Relaxed structures: ZnSn2O5

In ZnSn2O5, every Sn atom was replaced by Si, Ge or Hf. Each began in the structure of ZnSn2O5, and the atoms and the lattice relaxed within its symmetry.

ZnGe2O5 (Cmcm), relaxed in PBEsol (VASP):
{"group": "Cmcm", "cell": {"a": 3.598, "b": 9.748, "c": 9.857}, "sites": [["Ge", "8f", 0, 0.1308, 0.0634], ["O", "4c", 0, 0.2073, 0.25], ["O", "8f", 0, 0.0491, 0.6098], ["O", "8f", 0, 0.3123, 0.5516], ["Zn", "4c", 0, 0.1879, 0.75]]}

ZnGe2O5 (Cmcm), held on the lattice of ZnSn2O5, relaxed in PBEsol (VASP):
{"group": "Cmcm", "cell": {"a": 3.952, "b": 10.382, "c": 10.28}, "sites": [["Ge", "8f", 0, 0.1331, 0.0581], ["O", "4c", 0, 0.208, 0.25], ["O", "8f", 0, 0.0473, 0.6066], ["O", "8f", 0, 0.3046, 0.5527], ["Zn", "4c", 0, 0.1871, 0.75]]}
